Relaxed structures: BaPdGe3

Films of BaPdGe3 with (100) faces were cut to different thicknesses. Each has the bulk's composition, and bare surfaces. The in-plane lattice was held at the bulk's, and all atoms relaxed.

BaPdGe3 (I4mm), relaxed in r2SCAN:
{"group": "I4mm", "cell": {"a": 4.581, "c": 10.389}, "sites": [["Ba", "2a", 0, 0, 0.9992], ["Ge", "2a", 0, 0, 0.3952], ["Ge", "4b", 0, 0.5, 0.2519], ["Pd", "2a", 0, 0, 0.6462]]}

BaPdGe3 (I4mm), relaxed in PBEsol:
{"group": "I4mm", "cell": {"a": 4.534, "c": 10.273}, "sites": [["Ba", "2a", 0, 0, 0.9982], ["Ge", "2a", 0, 0, 0.3976], ["Ge", "4b", 0, 0.5, 0.2517], ["Pd", "2a", 0, 0, 0.645]]}

BaPdGe3 (I4mm), relaxed in r2SCAN+SOC:
{"group": "I4mm", "cell": {"a": 4.58, "c": 10.386}, "sites": [["Ba", "2a", 0, 0, 0.9992], ["Ge", "2a", 0, 0, 0.3952], ["Ge", "4b", 0, 0.5, 0.2518], ["Pd", "2a", 0, 0, 0.6462]]}

The (100) surface of BaPdGe3 (I4mm), 4.5 Å film, relaxed in r2SCAN:
10
Lattice="4.5806 0 0 0 10.3889 0 0 0 15.267" pbc="T T F"
Ba 2.29 5.187 6.233
Ge 0 2.494 6.361
Ge 0 7.815 6.49
Ge 2.29 1.093 6.722
Pd 2.29 8.924 6.766
Pd 0 3.73 8.501
Ge 0 6.287 8.545
Ge 2.29 2.621 8.777
Ge 2.29 7.688 8.906
Ba 0 10.381 9.034

The (100) surface of BaPdGe3 (I4mm), 4.5 Å film, relaxed in PBEsol:
10
Lattice="4.5334 0 0 0 10.2729 0 0 0 15.267" pbc="T T F"
Ba 2.267 5.127 6.277
Ge 0 2.471 6.382
Ge 0 7.733 6.514
Ge 2.267 1.067 6.684
Pd 2.267 8.829 6.737
Pd 0 3.693 8.53
Ge 0 6.203 8.583
Ge 2.267 2.596 8.753
Ge 2.267 7.607 8.885
Ba 0 10.264 8.99

The (100) surface of BaPdGe3 (I4mm), 4.5 Å film, relaxed in r2SCAN+SOC:
10
Lattice="4.5804 0 0 0 10.3866 0 0 0 15.267" pbc="T T F"
Ba 2.29 5.186 6.233
Ge 0 2.492 6.358
Ge 0 7.814 6.49
Ge 2.29 1.092 6.723
Pd 2.29 8.921 6.769
Pd 0 3.728 8.498
Ge 0 6.286 8.544
Ge 2.29 2.621 8.777
Ge 2.29 7.686 8.909
Ba 0 10.379 9.034

The (100) surface of BaPdGe3 (I4mm), 6.8 Å film, relaxed in r2SCAN:
15
Lattice="4.5806 0 0 0 10.3889 0 0 0 17.534" pbc="T T F"
Ge 0 2.611 6.393
Ba 2.29 5.157 6.414
Ge 2.29 1.151 6.544
Ge 0 7.835 6.588
Pd 2.29 8.924 6.746
Ba 0 0.032 8.767
Ge 2.29 2.546 8.767
Pd 0 3.644 8.767
Ge 0 6.216 8.767
Ge 2.29 7.547 8.767
Pd 2.29 8.924 10.788
Ge 0 7.835 10.946
Ge 2.29 1.151 10.99
Ge 0 2.611 11.141
Ba 2.29 5.157 11.12

The (100) surface of BaPdGe3 (I4mm), 6.8 Å film, relaxed in PBEsol:
15
Lattice="4.5334 0 0 0 10.2729 0 0 0 17.534" pbc="T T F"
Ge 0 2.589 6.411
Ge 2.267 1.117 6.543
Ba 2.267 5.097 6.457
Ge 0 7.76 6.604
Pd 2.267 8.836 6.739
Ba 0 0.043 8.767
Ge 2.267 2.502 8.767
Pd 0 3.604 8.767
Ge 0 6.125 8.767
Ge 2.267 7.473 8.767
Pd 2.267 8.836 10.795
Ge 0 7.76 10.93
Ge 2.267 1.117 10.991
Ge 0 2.589 11.123
Ba 2.267 5.097 11.077

The (100) surface of BaPdGe3 (I4mm), 6.8 Å film, relaxed in r2SCAN+SOC:
15
Lattice="4.5804 0 0 0 10.3866 0 0 0 17.534" pbc="T T F"
Ge 0 2.61 6.393
Ba 2.29 5.156 6.414
Ge 2.29 1.15 6.544
Ge 0 7.834 6.588
Pd 2.29 8.922 6.746
Ba 0 0.032 8.767
Ge 2.29 2.546 8.767
Pd 0 3.643 8.767
Ge 0 6.215 8.767
Ge 2.29 7.546 8.767
Pd 2.29 8.922 10.788
Ge 0 7.834 10.946
Ge 2.29 1.15 10.99
Ge 0 2.61 11.141
Ba 2.29 5.156 11.12

The (100) surface of BaPdGe3 (I4mm), 9.1 Å film, relaxed in r2SCAN:
20
Lattice="4.5806 0 0 0 10.3889 0 0 0 19.801" pbc="T T F"
Ge 0 2.589 6.399
Ba 2.29 5.154 6.359
Ge 0 7.823 6.537
Ge 2.29 1.139 6.551
Pd 2.29 8.968 6.677
Ge 2.29 2.552 8.746
Pd 0 3.64 8.737
Ge 0 6.265 8.659
Ba 0 0 8.828
Ge 2.29 7.7 8.758
Ge 0 2.506 11.043
Ba 2.29 5.195 10.973
Ge 2.29 1.07 11.142
Ge 0 7.746 11.055
Pd 2.29 8.835 11.064
Pd 0 3.774 13.124
Ge 2.29 2.628 13.264
Ge 0 6.333 13.25
Ge 2.29 7.783 13.402
Ba 0 10.349 13.442

The (100) surface of BaPdGe3 (I4mm), 9.1 Å film, relaxed in PBEsol:
20
Lattice="4.5334 0 0 0 10.2729 0 0 0 19.801" pbc="T T F"
Ge 0 2.563 6.443
Ba 2.267 5.107 6.425
Ge 2.267 1.105 6.553
Ge 0 7.743 6.558
Pd 2.267 8.867 6.685
Ge 0 6.176 8.684
Ba 0 0.006 8.83
Ge 2.267 2.515 8.758
Pd 0 3.616 8.755
Ge 2.267 7.621 8.775
Ge 0 2.484 11.026
Ba 2.267 5.142 10.971
Ge 0 7.651 11.043
Pd 2.267 8.752 11.046
Ge 2.267 1.039 11.117
Pd 0 3.731 13.116
Ge 2.267 2.607 13.243
Ge 0 6.242 13.248
Ge 2.267 7.699 13.358
Ba 0 10.243 13.376

The (100) surface of BaPdGe3 (I4mm), 9.1 Å film, relaxed in r2SCAN+SOC:
20
Lattice="4.5804 0 0 0 10.3866 0 0 0 19.801" pbc="T T F"
Ge 0 2.589 6.398
Ba 2.29 5.154 6.36
Ge 2.29 1.138 6.55
Ge 0 7.822 6.536
Pd 2.29 8.966 6.677
Ge 2.29 2.55 8.746
Pd 0 3.639 8.736
Ge 0 6.263 8.66
Ba 0 0 8.827
Ge 2.29 7.699 8.758
Ge 0 2.506 11.043
Ba 2.29 5.194 10.974
Ge 2.29 1.069 11.141
Ge 0 7.744 11.055
Pd 2.29 8.832 11.065
Pd 0 3.772 13.124
Ge 2.29 2.628 13.265
Ge 0 6.331 13.251
Ge 2.29 7.782 13.403
Ba 0 10.347 13.441
